Relaxed structures: HfNbTi2C4

Films of HfNbTi2C4 with (010) faces were cut to different thicknesses. Each has the bulk's composition, and bare surfaces. Indices refer to the conventional cell of the ordered crystal (Cm). The in-plane lattice was held at the bulk's, and all atoms relaxed.

HfNbTi2C4 (Cm), relaxed in PBEsol:
{"group": "Cm", "cell": {"a": 10.37, "b": 3.126, "c": 5.404, "beta": 99.99}, "sites": [["C", "2a", 0.121, 0, 0.3839], ["C", "2a", 0.1251, 0.5, 0.8649], ["C", "2a", 0.3767, 0.5, 0.6302], ["C", "2a", 0.3776, 0, 0.1212], ["Hf", "2a", 0.2507, 0.5, 0.2523], ["Nb", "2a", 0, 0, 0.996], ["Ti", "2a", 0.0001, 0.5, 0.5024], ["Ti", "2a", 0.2488, 0, 0.7489]]}

HfNbTi2C4 (Cm), relaxed in r2SCAN+D3(BJ)-ATM:
{"group": "Cm", "cell": {"a": 10.424, "b": 3.142, "c": 5.434, "beta": 100.02}, "sites": [["C", "2a", 0.1214, 0, 0.3837], ["C", "2a", 0.1249, 0.5, 0.8654], ["C", "2a", 0.3768, 0.5, 0.6303], ["C", "2a", 0.3775, 0, 0.1213], ["Hf", "2a", 0.2509, 0.5, 0.2527], ["Nb", "2a", 0.4995, 0.5, 0.9954], ["Ti", "2a", 0.0007, 0.5, 0.5027], ["Ti", "2a", 0.2484, 0, 0.7487]]}

The (010) surface of HfNbTi2C4 (Cm), 4.7 Å film, relaxed in r2SCAN:
24
Lattice="5.4465 -0.0014 0 -1.8149 10.2884 0 0 0 16.1263" pbc="T T F"
C 4.645 1.302 6.509
C 2.706 3.956 6.488
C 0.808 6.395 6.502
Hf 2.73 7.677 6.533
C -0.8 9.032 6.527
Nb 4.534 5.136 6.628
Ti 0.867 2.557 6.661
Ti 0.87 10.261 6.663
C 1.795 1.273 8.063
Hf 3.606 2.565 8.063
C 0.019 3.88 8.063
Ti 1.788 5.134 8.063
C 3.619 6.428 8.063
Ti 0.014 7.715 8.063
C 1.819 8.963 8.063
Nb -1.803 10.284 8.063
Ti 0.867 2.557 9.465
Nb 4.534 5.136 9.498
Ti 0.87 10.261 9.464
C 4.645 1.302 9.618
C 2.706 3.956 9.638
C 0.808 6.395 9.624
Hf 2.73 7.677 9.593
C -0.8 9.032 9.599

The (010) surface of HfNbTi2C4 (Cm), 4.7 Å film, relaxed in PBEsol:
24
Lattice="5.404 0 0 -1.7982 10.2132 0 0 0 16.1263" pbc="T T F"
C 4.581 1.273 6.511
C 2.667 3.917 6.493
C 0.809 6.347 6.512
Hf 2.714 7.63 6.537
C -0.792 8.96 6.533
Nb 4.498 5.102 6.632
Ti 0.872 2.55 6.669
Ti 0.891 10.199 6.669
C 1.782 1.265 8.063
Hf 3.581 2.548 8.063
C 0.02 3.855 8.063
Ti 1.775 5.106 8.063
C 3.597 6.377 8.063
Ti 0.016 7.662 8.063
C 1.806 8.905 8.063
Nb -1.78 10.204 8.063
Ti 0.872 2.55 9.458
Nb 4.498 5.102 9.494
Ti 0.891 10.199 9.457
C 4.581 1.273 9.615
C 2.667 3.917 9.633
C 0.809 6.347 9.614
Hf 2.714 7.63 9.589
C -0.792 8.96 9.593

The (010) surface of HfNbTi2C4 (Cm), 4.7 Å film, relaxed in r2SCAN+D3(BJ)-ATM:
24
Lattice="5.4343 -0.0013 0 -1.8107 10.2654 0 0 0 16.1263" pbc="T T F"
C 4.629 1.295 6.506
C 2.695 3.943 6.487
C 0.809 6.383 6.502
Hf 2.724 7.662 6.533
C -0.799 9.01 6.526
Nb 4.525 5.125 6.628
Ti 0.869 2.555 6.661
Ti 0.872 10.241 6.663
C 1.791 1.271 8.063
Hf 3.599 2.559 8.063
C 0.02 3.872 8.063
Ti 1.786 5.123 8.063
C 3.612 6.413 8.063
Ti 0.014 7.699 8.063
C 1.814 8.944 8.063
Nb -1.799 10.261 8.063
Ti 0.869 2.555 9.465
Nb 4.525 5.125 9.498
Ti 0.872 10.241 9.463
C 4.629 1.295 9.62
C 2.695 3.943 9.639
C 0.809 6.383 9.624
Hf 2.724 7.662 9.594
C -0.799 9.01 9.6

The (010) surface of HfNbTi2C4 (Cm), 6.3 Å film, relaxed in r2SCAN:
32
Lattice="5.4465 -0.0014 0 -1.8149 10.2884 0 0 0 17.6894" pbc="T T F"
C 4.566 1.258 6.534
Hf 2.705 7.687 6.506
C 2.686 3.924 6.554
C 0.838 6.391 6.589
C -0.816 9.02 6.564
Ti 0.917 2.592 6.696
Nb -0.903 5.146 6.696
Ti 0.903 10.284 6.692
Nb 0.015 0.001 7.873
Ti 1.804 5.133 7.94
Ti 0.01 7.726 7.936
C 1.8 8.987 7.94
C 1.799 1.28 7.963
Hf 3.619 2.567 8.001
C 0.03 3.883 8.008
C 3.633 6.418 7.977
C 4.541 1.274 9.712
C 2.708 3.843 9.75
C 0.891 6.424 9.727
Hf 2.712 7.711 9.688
C -0.877 9.027 9.681
Ti 0.896 10.277 9.749
Ti 0.917 2.582 9.754
Nb -0.893 5.145 9.817
Nb 0.004 0.001 10.994
Ti 1.81 5.14 10.997
Ti 0.009 7.737 10.994
C 1.746 1.247 11.1
C 0.092 3.876 11.126
C 1.779 9.069 11.136
Hf 3.612 2.543 11.184
C 3.659 6.402 11.155

The (010) surface of HfNbTi2C4 (Cm), 6.3 Å film, relaxed in PBEsol:
32
Lattice="5.404 0 0 -1.7982 10.2132 0 0 0 17.6894" pbc="T T F"
C 4.533 1.252 6.537
Hf 2.69 7.633 6.522
C 2.667 3.904 6.557
C 0.834 6.344 6.606
C -0.805 8.952 6.578
Ti 0.904 2.571 6.706
Nb -0.894 5.108 6.709
Ti 0.896 10.208 6.705
Nb -1.788 10.211 7.906
C 1.783 1.27 7.985
Hf 3.591 2.551 8.012
C 0.036 3.853 8.033
Ti 1.795 5.099 7.972
C 3.608 6.371 8.006
Ti 0.011 7.667 7.969
C 1.784 8.926 7.967
C 4.507 1.264 9.683
Ti 0.91 2.561 9.72
C 2.683 3.819 9.722
C 0.884 6.377 9.704
Hf 2.692 7.657 9.677
C -0.864 8.959 9.657
Ti 0.895 10.205 9.717
Nb -0.888 5.105 9.783
Nb 0.006 0.001 10.98
Ti 1.795 5.101 10.984
Ti 0.005 7.677 10.983
C 1.734 1.237 11.083
C 0.094 3.845 11.111
C 1.767 9.01 11.133
Hf 3.589 2.527 11.168
C 3.634 6.359 11.152

The (010) surface of HfNbTi2C4 (Cm), 6.3 Å film, relaxed in r2SCAN+D3(BJ)-ATM:
32
Lattice="5.4343 -0.0013 0 -1.8107 10.2654 0 0 0 17.6894" pbc="T T F"
C 4.555 1.254 6.533
Hf 2.699 7.671 6.506
C 2.678 3.914 6.553
C 0.837 6.377 6.59
C -0.814 9 6.566
Ti 0.916 2.587 6.697
Nb -0.9 5.134 6.696
Ti 0.901 10.262 6.694
Nb 0.014 0.001 7.878
Ti 1.801 5.122 7.946
Ti 0.01 7.708 7.942
C 1.796 8.967 7.944
C 1.795 1.277 7.968
Hf 3.612 2.561 8.005
C 0.031 3.874 8.012
C 3.625 6.404 7.98
C 4.531 1.271 9.709
Ti 0.915 2.575 9.748
C 2.701 3.835 9.746
C 0.889 6.41 9.722
Hf 2.706 7.694 9.685
C -0.874 9.007 9.678
Ti 0.895 10.255 9.744
Nb -0.892 5.134 9.811
Nb 0.005 0.001 10.993
Ti 1.806 5.129 10.996
Ti 0.01 7.72 10.993
C 1.742 1.245 11.099
C 0.091 3.867 11.124
C 1.773 9.047 11.136
Hf 3.605 2.539 11.184
C 3.649 6.386 11.156

The (010) surface of HfNbTi2C4 (Cm), 7.8 Å film, relaxed in r2SCAN:
40
Lattice="5.4465 -0.0014 0 -1.8149 10.2884 0 0 0 19.2525" pbc="T T F"
C 4.641 1.289 6.508
C 2.728 3.957 6.475
C 0.832 6.391 6.52
Hf 2.724 7.687 6.514
C -0.811 9.028 6.552
Ti 0.872 2.554 6.683
Nb -0.889 5.141 6.66
Ti 0.842 10.263 6.676
Nb 5.438 0.004 7.982
C 1.79 1.271 8.016
Hf 3.604 2.568 8.015
C 0.035 3.872 8.026
Ti 1.81 5.137 8.022
C 3.639 6.422 7.995
Ti 0.016 7.724 8.018
C 1.79 8.994 7.965
C 4.552 1.268 9.626
Ti 0.895 2.58 9.626
C 2.674 3.887 9.626
Nb -0.886 5.153 9.626
C 0.884 6.407 9.626
Hf 2.725 7.701 9.626
C -0.844 9.006 9.626
Ti 0.879 10.276 9.626
C 1.79 1.271 11.236
Hf 3.604 2.568 11.238
C 0.035 3.872 11.227
Ti 1.81 5.137 11.23
Ti 0.016 7.724 11.234
Nb 5.438 0.004 11.271
C 3.639 6.422 11.257
C 1.79 8.994 11.287
Ti 0.872 2.554 12.57
Nb -0.889 5.141 12.593
Ti 0.842 10.263 12.576
C 4.641 1.289 12.745
C 0.832 6.391 12.733
Hf 2.724 7.687 12.738
C -0.811 9.028 12.701
C 2.728 3.957 12.778

The (010) surface of HfNbTi2C4 (Cm), 7.8 Å film, relaxed in PBEsol:
40
Lattice="5.404 0 0 -1.7982 10.2132 0 0 0 19.2525" pbc="T T F"
C 4.587 1.271 6.522
C 2.692 3.924 6.493
C 0.827 6.342 6.541
Hf 2.709 7.64 6.53
C -0.802 8.957 6.569
Ti 0.87 2.539 6.699
Nb -0.882 5.101 6.672
Ti 0.857 10.199 6.695
C 1.777 1.262 8.034
Hf 3.578 2.551 8.032
C 0.036 3.843 8.042
Ti 1.795 5.107 8.043
C 3.613 6.373 8.01
Ti 0.018 7.668 8.038
C 1.777 8.933 7.989
Nb 3.605 10.211 8.009
C 4.518 1.257 9.626
Ti 0.889 2.56 9.626
C 2.649 3.865 9.626
Nb -0.886 5.114 9.626
C 0.879 6.362 9.626
Hf 2.705 7.649 9.626
C -0.835 8.94 9.626
Ti 0.888 10.202 9.626
C 1.777 1.262 11.218
Hf 3.578 2.551 11.22
C 0.036 3.843 11.21
Ti 1.795 5.107 11.209
C 3.613 6.373 11.242
Ti 0.018 7.668 11.215
Nb 3.605 10.211 11.244
C 1.777 8.933 11.264
Ti 0.87 2.539 12.553
Nb -0.882 5.101 12.58
Ti 0.857 10.199 12.558
C 4.587 1.271 12.731
C 0.827 6.342 12.712
Hf 2.709 7.64 12.723
C -0.802 8.957 12.684
C 2.692 3.924 12.76

The (010) surface of HfNbTi2C4 (Cm), 7.8 Å film, relaxed in r2SCAN+D3(BJ)-ATM:
40
Lattice="5.4343 -0.0013 0 -1.8107 10.2654 0 0 0 19.2525" pbc="T T F"
C 4.629 1.285 6.509
C 2.716 3.944 6.477
C 0.83 6.377 6.522
Hf 2.718 7.671 6.517
C -0.808 9.007 6.554
Ti 0.873 2.55 6.686
Nb -0.887 5.129 6.662
Ti 0.844 10.243 6.68
Nb 5.427 0.003 7.988
C 1.787 1.268 8.021
Hf 3.596 2.562 8.019
C 0.035 3.863 8.029
Ti 1.805 5.126 8.028
C 3.63 6.407 7.998
Ti 0.016 7.707 8.024
C 1.786 8.974 7.971
C 4.542 1.265 9.626
Ti 0.894 2.574 9.626
C 2.667 3.879 9.626
Nb -0.886 5.141 9.626
C 0.883 6.394 9.626
Hf 2.719 7.684 9.626
C -0.842 8.985 9.626
Ti 0.88 10.253 9.626
C 1.787 1.268 11.231
Hf 3.596 2.562 11.234
C 0.035 3.863 11.223
Ti 1.805 5.126 11.225
Ti 0.016 7.707 11.229
Nb 5.427 0.003 11.265
C 3.63 6.407 11.254
C 1.786 8.974 11.282
Ti 0.873 2.55 12.566
Nb -0.887 5.129 12.59
Ti 0.844 10.243 12.572
C 4.629 1.285 12.744
C 0.83 6.377 12.73
Hf 2.718 7.671 12.736
C -0.808 9.007 12.698
C 2.716 3.944 12.775
